Monoclinic HfZr2TaN4 from first principles

The starting structure is a calculated one from the Alexandria database (agm004841955).

Method
The geometry is from r2SCAN (our DFT code, 500 eV cutoff) under symmetry constraints. Values from the machine-learned potential PET-OMat-S follow a separate relaxation.

Computing times, on virtual CPUs of a shared AMD EPYC server
Method | k-points | One run
r2SCAN (our DFT code) | 7×11×7 | 92 s on 1 CPU
r2SCAN (VASP) | 7×11×7 | not given
rMS-RPBEl (VASP) | 7×11×7 | not given
r2SCAN (our DFT code, second run) | 7×11×7 | 57 s on 1 CPU
HSE06 (our DFT code) | 6×9×6 | 64 s on 4 CPUs
PET-OMat-S | n/a | under 1 s on 1 CPU
One run is the wall time to compute the 8-atom cell from scratch, at fixed geometry with those k-points, plus any analysis of its bands, orbitals and charges, which differs between methods.

The density of states is a broadened average over interpolated bands, and can be 20% or more from the value at the Fermi level itself.

Structure
data_HfZr2TaN4
_symmetry_space_group_name_H-M 'P2/m'
_symmetry_Int_Tables_number 10
_cell_length_a 5.529
_cell_length_b 3.196
_cell_length_c 5.539
_cell_angle_alpha 90
_cell_angle_beta 109.37
_cell_angle_gamma 90
loop_
_atom_site_label
_atom_site_fract_x
_atom_site_fract_y
_atom_site_fract_z
N1 0.7438 0 0.237
N2 0.2475 0.5 0.2385
Zr1 0 0.5 0.5
Zr2 0.5 0 0.5
Hf1 0 0 0
Ta1 0.5 0.5 0

Properties
Property | r2SCAN | PET-OMat-S
Formation energy (eV/atom) | −1.700 | −1.604
Volume per atom (Å³) | 11.54 | 11.63
Bulk modulus (GPa) | n/a | 263
Density of states at E_F (states/eV per atom) | 0.34 | n/a

It has no band gap in r2SCAN, and the states at the Fermi level are mainly Zr d and Ta d. It has none in HSE06 either.

Stability
At 0 K, PET-OMat-S finds no imaginary vibration in a supercell of 16 atoms.